Relaxed structures: Cu5Fe

In Cu5Fe, every Cu atom was replaced by V or Co. Each began in the structure of Cu5Fe, and the atoms and the lattice relaxed within its symmetry.

Cu5Fe (Cmmm), spin-polarized, relaxed in PBEsol:
{"group": "Cmmm", "cell": {"a": 3.6, "b": 10.725, "c": 3.54}, "sites": [["Cu", "2a", 0, 0, 0], ["Cu", "4i", 0, 0.3333, 0], ["Cu", "4j", 0, 0.1663, 0.5], ["Fe", "2c", 0, 0.5, 0.5]]}

Cu5Fe (Cmmm), spin-polarized, relaxed in r2SCAN+rVV10:
{"group": "Cmmm", "cell": {"a": 3.584, "b": 10.945, "c": 3.524}, "sites": [["Cu", "2a", 0, 0, 0], ["Cu", "4i", 0, 0.3323, 0], ["Cu", "4j", 0, 0.1673, 0.5], ["Fe", "2c", 0, 0.5, 0.5]]}

V5Fe (Cmmm), relaxed in r2SCAN:
{"group": "Cmmm", "cell": {"a": 4.192, "b": 12.34, "c": 2.908}, "sites": [["Fe", "2c", 0, 0.5, 0.5], ["V", "2a", 0, 0, 0], ["V", "4i", 0, 0.338, 0], ["V", "4j", 0, 0.1655, 0.5]]}

V5Fe (Cmmm), relaxed in PBEsol:
{"group": "Cmmm", "cell": {"a": 4.144, "b": 12.287, "c": 2.893}, "sites": [["Fe", "2c", 0, 0.5, 0.5], ["V", "2a", 0, 0, 0], ["V", "4i", 0, 0.3373, 0], ["V", "4j", 0, 0.1653, 0.5]]}

V5Fe (Cmmm), relaxed in r2SCAN+rVV10:
{"group": "Cmmm", "cell": {"a": 4.181, "b": 12.31, "c": 2.901}, "sites": [["Fe", "2c", 0, 0.5, 0.5], ["V", "2a", 0, 0, 0], ["V", "4i", 0, 0.3379, 0], ["V", "4j", 0, 0.1655, 0.5]]}

V5Fe (Cmmm), relaxed in HSE06:
{"group": "Cmmm", "cell": {"a": 4.224, "b": 12.164, "c": 2.889}, "sites": [["Fe", "2c", 0, 0.5, 0.5], ["V", "2a", 0, 0, 0], ["V", "4i", 0, 0.3388, 0], ["V", "4j", 0, 0.1655, 0.5]]}

Co5Fe (Cmmm), spin-polarized, relaxed in r2SCAN+rVV10:
{"group": "Cmmm", "cell": {"a": 3.494, "b": 10.659, "c": 3.5}, "sites": [["Co", "2a", 0, 0, 0], ["Co", "4i", 0, 0.3306, 0], ["Co", "4j", 0, 0.1707, 0.5], ["Fe", "2c", 0, 0.5, 0.5]]}

Co5Fe (Cmmm), spin-polarized, relaxed in HSE06:
{"group": "Cmmm", "cell": {"a": 3.722, "b": 10.681, "c": 3.509}, "sites": [["Co", "2a", 0, 0, 0], ["Co", "4i", 0, 0.3346, 0], ["Co", "4j", 0, 0.1687, 0.5], ["Fe", "2c", 0, 0.5, 0.5]]}

Co5Fe (Cmmm), held on the lattice of Cu5Fe, spin-polarized, relaxed in r2SCAN:
{"group": "Cmmm", "cell": {"a": 3.599, "b": 10.996, "c": 3.537}, "sites": [["Co", "2a", 0, 0, 0], ["Co", "4i", 0, 0.3306, 0], ["Co", "4j", 0, 0.171, 0.5], ["Fe", "2c", 0, 0.5, 0.5]]}

Co5Fe (Cmmm), held on the lattice of Cu5Fe, spin-polarized, relaxed in PBEsol:
{"group": "Cmmm", "cell": {"a": 3.6, "b": 10.725, "c": 3.54}, "sites": [["Co", "2a", 0, 0, 0], ["Co", "4i", 0, 0.3302, 0], ["Co", "4j", 0, 0.171, 0.5], ["Fe", "2c", 0, 0.5, 0.5]]}

Co5Fe (Cmmm), held on the lattice of Cu5Fe, spin-polarized, relaxed in r2SCAN+rVV10:
{"group": "Cmmm", "cell": {"a": 3.584, "b": 10.945, "c": 3.524}, "sites": [["Co", "2a", 0, 0, 0], ["Co", "4i", 0, 0.3306, 0], ["Co", "4j", 0, 0.171, 0.5], ["Fe", "2c", 0, 0.5, 0.5]]}
